Hf2ZrTiN4 (P-6m2)

The starting structure is that of ZrN (P6_3/mmc), with 1/2 of the Zr replaced by Hf and 1/4 of the Zr replaced by Ti in one ordered arrangement.

Our DFT code relaxed the cell in r2SCAN, with our DFT code's soft PAW datasets, plane waves to 500 eV, Gaussian smearing of 0.1 eV. A copy was also relaxed with PBEsol (our DFT code).

Computing times, on virtual CPUs of a shared AMD EPYC server
Method | k-points | One run
r2SCAN (our DFT code) | 14×14×4 | 82 s on 1 CPU
PBEsol (our DFT code) | 14×14×4 | 58 s on 1 CPU
TM (VASP) | 14×14×4 | not given
r2SCAN+D3(BJ)-ATM+SOC (our DFT code) | 14×14×4 | 1.8 min on 2 CPUs
HSE06 (our DFT code) | 11×11×3 | 90 s on 4 CPUs
PBEsol+DMFT (w2dynamics) | 18×18×6 | not given
One run is the wall time to compute the 8-atom cell from scratch, at fixed geometry with those k-points, plus any analysis of its bands, orbitals and charges, which differs between methods. DMFT's k-points and times are for primitive cells, which can have fewer atoms, and one run covers its bands and all the iterations of its loop.

The resistivity is only the part that phonons cause in a perfect, ordered crystal, by the Boltzmann equation with harmonic phonons and no thermal expansion. In tests, half of 74 compounds measured 1.1 to 2 times r2SCAN's value, or 1.2 to 2.1 times PBEsol's, in part from their defects. A quarter measured more, carbides often several times as much, and a few about a third less than was computed. Spin-orbit coupling is left out, and can matter with Hf: in tests with Ta, W, Re, Ir and Pt, leaving it out put the resistivity 4 to 36% low. The mean over directions is the inverse of the mean conductivity, and is near a polycrystal's value.

The crystal is hexagonal (P-6m2). Its primitive cell in JSON:
{"lattice_angstrom": [[3.108, 0.0, 0.0], [-1.554, 2.6916, 0.0], [0.0, 0.0, 10.7382]], "species": ["N", "N", "N", "N", "Ti", "Zr", "Hf", "Hf"], "fractional": [[0.6667, 0.3333, 0.8697], [0.6667, 0.3333, 0.1303], [0.6667, 0.3333, 0.3819], [0.6667, 0.3333, 0.6181], [0.0, 0.0, 0.5], [0.0, 0.0, 0.0], [0.3333, 0.6667, 0.2567], [0.3333, 0.6667, 0.7433]]}

Property | r2SCAN | PBEsol
Formation energy (eV/atom) | −1.830 | −1.819
Volume per atom (Å³) | 11.23 | 11.01
Resistivity from phonons at 300 K (mean over directions), in μΩ cm | 24.8 | 18.6
Bulk modulus (GPa) | n/a | 274

It has no band gap in r2SCAN, and the states at the Fermi level are mainly Hf d and Ti d. It has none in HSE06 either. Dynamical mean-field theory (PBEsol+DMFT in w2dynamics; U = 4.6 eV and J = 0.57 eV on Ti d; a static U of 6 eV on N p) describes the paramagnet at 600 K. Such results depend on U and J, and some true Mott insulators stay metals. The paramagnet is a Fermi liquid. It has a mass enhancement of 1.0 and no large unscreened d moment.

At 0 K, r2SCAN finds no imaginary vibration in a supercell of 400 atoms.